Trigonal AuNiAl2 from first principles

This crystal was built from AgCuIn2 (P3m1; itself made from Ag by substitution) by replacing Cu by Ni, then replacing Ag by Au, then replacing In by Al.

Method
VASP relaxed the cell in PBEsol, with PBE PAW potentials (Al, Ni, Au), a 450 eV cutoff, Gaussian smearing of 0.1 eV. A copy was also relaxed with the machine-learned potential PET-OMat-S.

Computing times, on virtual CPUs of a shared Intel Xeon server
Method | k-points | One run
PBEsol (VASP) | 13×13×5 | 53 s on 1 CPU
PET-OMat-S | n/a | under 1 s on 1 CPU
One run is the wall time to compute the 4-atom cell from scratch, at fixed geometry with those k-points, plus any analysis of its bands, orbitals and charges, which differs between methods.

In a related crystal, the mean Fermi velocity still moved on a denser k-mesh. The properties listed below are for a state with no moment on Ni. The Fermi velocity is from interpolated bands, which at times puts it 10 to 20% too low. The density of states is a broadened average over interpolated bands, and can be 20% or more from the value at the Fermi level itself.

Structure
The crystal is trigonal (P3m1). Its primitive cell in extended XYZ format, in Å:
4
Lattice="2.8627 0 0 -1.4314 2.4792 0 0 0 8.2585" pbc="T T T"
Ni 0 0 0.138
Au 1.431 0.826 6.253
Al 0 0 4.136
Al 0 1.653 1.861

Properties
Property | PBEsol | PET-OMat-S
Formation energy (eV/atom) | −0.157 | −0.167
Volume per atom (Å³) | 14.65 | 15.13
Bulk modulus (GPa) | n/a | 120
Density of states at E_F (states/eV per atom) | 0.40 | n/a
Mean Fermi velocity (10⁵ m/s) | 5.9 | n/a

It has no band gap in PBEsol. r2SCAN+rVV10 in the program VASP has no result, as its cell changes shape by over a third as it relaxes.

Stability
At 0 K, PET-OMat-S finds no imaginary vibration in a supercell of 64 atoms.